Orthorhombic NbRuCoPt from first principles

The starting structure is a calculated one from the Alexandria database (agm005213889).

The geometry is from r2SCAN (VASP, 450 eV cutoff) under symmetry constraints. Single-point runs followed with the hybrid HSE06 (VASP). Values from PBEsol (VASP) and the machine-learned potential PET-OMat-S follow a separate relaxation.

Computing times, on virtual CPUs of a shared AMD EPYC server
Method | k-points | One run
r2SCAN (VASP) | 10×10×10 | not given
r2SCAN (GPAW) | 10×10×10 | 4 min on 8 CPUs
PBEsol (VASP) | 10×10×10 | not given
SCAN (VASP) | 10×10×10 | not given
HSE06 (VASP) | 8×8×8 | not given
PET-OMat-S | n/a | under 1 s on 1 CPU
One run is the wall time to compute the 4-atom cell from scratch, at fixed geometry with those k-points, plus any analysis of its bands, orbitals and charges, which differs between methods. HSE06 (VASP) takes its exact exchange from every second k-point along each axis.

The properties listed below are for a state with no moment on Co. The Fermi velocity is from interpolated bands, which at times puts it 10 to 20% too low. HSE06 tends to make a metal's bands too wide and its moments too large, so a GGA is often nearer to measurement. The density of states is a broadened average over interpolated bands, and can be 20% or more from the value at the Fermi level itself.

{"space_group": "Pmmm (No. 47)", "abc_angstrom": [3.742, 3.771, 3.956], "angles": [90, 90, 90], "sites": [["Co", "1d", 0.5, 0, 0.5], ["Nb", "1a", 0, 0, 0], ["Ru", "1f", 0.5, 0.5, 0], ["Pt", "1g", 0, 0.5, 0.5]]}

Property | r2SCAN | HSE06 | PBEsol | PET-OMat-S
Formation energy (eV/atom) | −0.355 | n/a | −0.395 | −0.351
Volume per atom (Å³) | 13.96 | n/a | 13.70 | 14.33
Bulk modulus (GPa) | n/a | n/a | n/a | 230
Density of states at E_F (states/eV per atom) | 0.57 | 0.28 | 0.70 | n/a
Mean Fermi velocity (10⁵ m/s) | 4.3 | 6.7 | 3.9 | n/a

It has no band gap in r2SCAN, and the states at the Fermi level are mainly Co d and Ru d. It has none in HSE06 either.

At 0 K, PET-OMat-S finds no imaginary vibration in a supercell of 32 atoms.